Relaxed structures: Fe

The amount of Co in strained Fe was varied, by putting it in place of one Fe atom in cells of 32, 16 and 8 atoms. In each cell the atoms and the lattice normal to the strained plane relaxed.

Fe (Cmcm), under +1.5% of biaxial strain in the (10-10) plane, relaxed in PBE (VASP) (doubtful):
{"group": "Cmcm", "cell": {"a": 2.495, "b": 4.221, "c": 3.943}, "sites": [["Fe", "4c", 0, 0.3322, 0.75]]}

Fe (Cmcm), under +1.5% of biaxial strain in the (10-10) plane, relaxed in MS2 (VASP) (doubtful):
{"group": "Cmcm", "cell": {"a": 2.495, "b": 4.132, "c": 3.943}, "sites": [["Fe", "4c", 0, 0.3308, 0.75]]}

Co substituting for Fe in Fe (Cmcm), under +1.5% of biaxial strain in the (10-10) plane, 12.5% Co, relaxed in PBE (VASP) (doubtful):
8
Lattice="-2.4952 -3.9435 0 2.4952 -3.9435 0 2.4952 0 4.2207" pbc="T T T"
Fe -1.248 -4.929 0.714
Co 1.248 -4.929 0.708
Fe 0 -2.958 1.401
Fe 2.495 -2.958 1.401
Fe -0.002 -4.929 2.815
Fe 2.497 -4.929 2.815
Fe 1.248 -2.968 3.514
Fe 3.743 -2.947 3.514

Co substituting for Fe in Fe (Cmcm), under +1.5% of biaxial strain in the (10-10) plane, 12.5% Co, relaxed in MS2 (VASP) (doubtful):
8
Lattice="-2.4952 -3.9435 0 2.4952 -3.9435 0 2.4952 0 4.1306" pbc="T T T"
Fe -1.248 -4.929 0.705
Co 1.248 -4.929 0.7
Fe 0 -2.958 1.363
Fe 2.495 -2.958 1.363
Fe 0.003 -4.929 2.762
Fe 2.493 -4.929 2.762
Fe 1.248 -2.963 3.435
Fe 3.743 -2.952 3.435
